Relaxed structures: Hf4InC2Sb

In Hf4InC2Sb, every Sb atom was replaced by As or Bi. Each began in the structure of Hf4InC2Sb, and the atoms and the lattice relaxed within its symmetry.

Hf4InC2Sb (P-6m2), relaxed in LDA (GPAW):
{"group": "P-6m2", "cell": {"a": 3.303, "c": 14.098}, "sites": [["C", "2i", "2/3", "1/3", 0.2551], ["Hf", "2g", 0, 0, 0.3408], ["Hf", "2h", "1/3", "2/3", 0.1708], ["In", "1a", 0, 0, 0], ["Sb", "1d", "1/3", "2/3", 0.5]]}

Hf4InC2Sb (P-6m2), relaxed in rMS-RPBEl (VASP):
{"group": "P-6m2", "cell": {"a": 3.344, "c": 14.344}, "sites": [["C", "2i", "2/3", "1/3", 0.2556], ["Hf", "2g", 0, 0, 0.3407], ["Hf", "2h", "1/3", "2/3", 0.1722], ["In", "1a", 0, 0, 0], ["Sb", "1d", "1/3", "2/3", 0.5]]}

Hf4InC2As (P-6m2), relaxed in PBEsol (VASP):
{"group": "P-6m2", "cell": {"a": 3.328, "c": 13.619}, "sites": [["As", "1d", "1/3", "2/3", 0.5], ["C", "2i", "2/3", "1/3", 0.2673], ["Hf", "2g", 0, 0, 0.358], ["Hf", "2h", "1/3", "2/3", 0.1796], ["In", "1a", 0, 0, 0]]}

Hf4InC2As (P-6m2), relaxed in LDA (GPAW):
{"group": "P-6m2", "cell": {"a": 3.307, "c": 13.494}, "sites": [["As", "1d", "1/3", "2/3", 0.5], ["C", "2i", "2/3", "1/3", 0.2666], ["Hf", "2g", 0, 0, 0.3579], ["Hf", "2h", "1/3", "2/3", 0.1784], ["In", "1a", 0, 0, 0]]}

Hf4InC2Bi (P-6m2), relaxed in PBEsol (VASP):
{"group": "P-6m2", "cell": {"a": 3.339, "c": 14.441}, "sites": [["Bi", "1d", "1/3", "2/3", 0.5], ["C", "2i", "2/3", "1/3", 0.2515], ["Hf", "2g", 0, 0, 0.3338], ["Hf", "2h", "1/3", "2/3", 0.169], ["In", "1a", 0, 0, 0]]}

Hf4InC2Bi (P-6m2), relaxed in LDA (GPAW):
{"group": "P-6m2", "cell": {"a": 3.317, "c": 14.298}, "sites": [["Bi", "1d", "1/3", "2/3", 0.5], ["C", "2i", "2/3", "1/3", 0.2511], ["Hf", "2g", 0, 0, 0.334], ["Hf", "2h", "1/3", "2/3", 0.1681], ["In", "1a", 0, 0, 0]]}

Hf4InC2Bi (P-6m2), relaxed in rMS-RPBEl (VASP):
{"group": "P-6m2", "cell": {"a": 3.36, "c": 14.547}, "sites": [["Bi", "1d", "1/3", "2/3", 0.5], ["C", "2i", "2/3", "1/3", 0.2518], ["Hf", "2g", 0, 0, 0.3339], ["Hf", "2h", "1/3", "2/3", 0.1695], ["In", "1a", 0, 0, 0]]}

Hf4InC2Bi (P-6m2), held on the lattice of Hf4InC2Sb, relaxed in r2SCAN (VASP):
{"group": "P-6m2", "cell": {"a": 3.354, "c": 14.288}, "sites": [["Bi", "1d", "1/3", "2/3", 0.5], ["C", "2i", "2/3", "1/3", 0.2522], ["Hf", "2g", 0, 0, 0.3349], ["Hf", "2h", "1/3", "2/3", 0.1687], ["In", "1a", 0, 0, 0]]}

Hf4InC2Bi (P-6m2), held on the lattice of Hf4InC2Sb, relaxed in PBEsol (VASP):
{"group": "P-6m2", "cell": {"a": 3.325, "c": 14.245}, "sites": [["Bi", "1d", "1/3", "2/3", 0.5], ["C", "2i", "2/3", "1/3", 0.2514], ["Hf", "2g", 0, 0, 0.3345], ["Hf", "2h", "1/3", "2/3", 0.168], ["In", "1a", 0, 0, 0]]}

Hf4InC2Bi (P-6m2), held on the lattice of Hf4InC2Sb, relaxed in LDA (GPAW):
{"group": "P-6m2", "cell": {"a": 3.303, "c": 14.097}, "sites": [["Bi", "1d", "1/3", "2/3", 0.5], ["C", "2i", "2/3", "1/3", 0.251], ["Hf", "2g", 0, 0, 0.3348], ["Hf", "2h", "1/3", "2/3", 0.1672], ["In", "1a", 0, 0, 0]]}
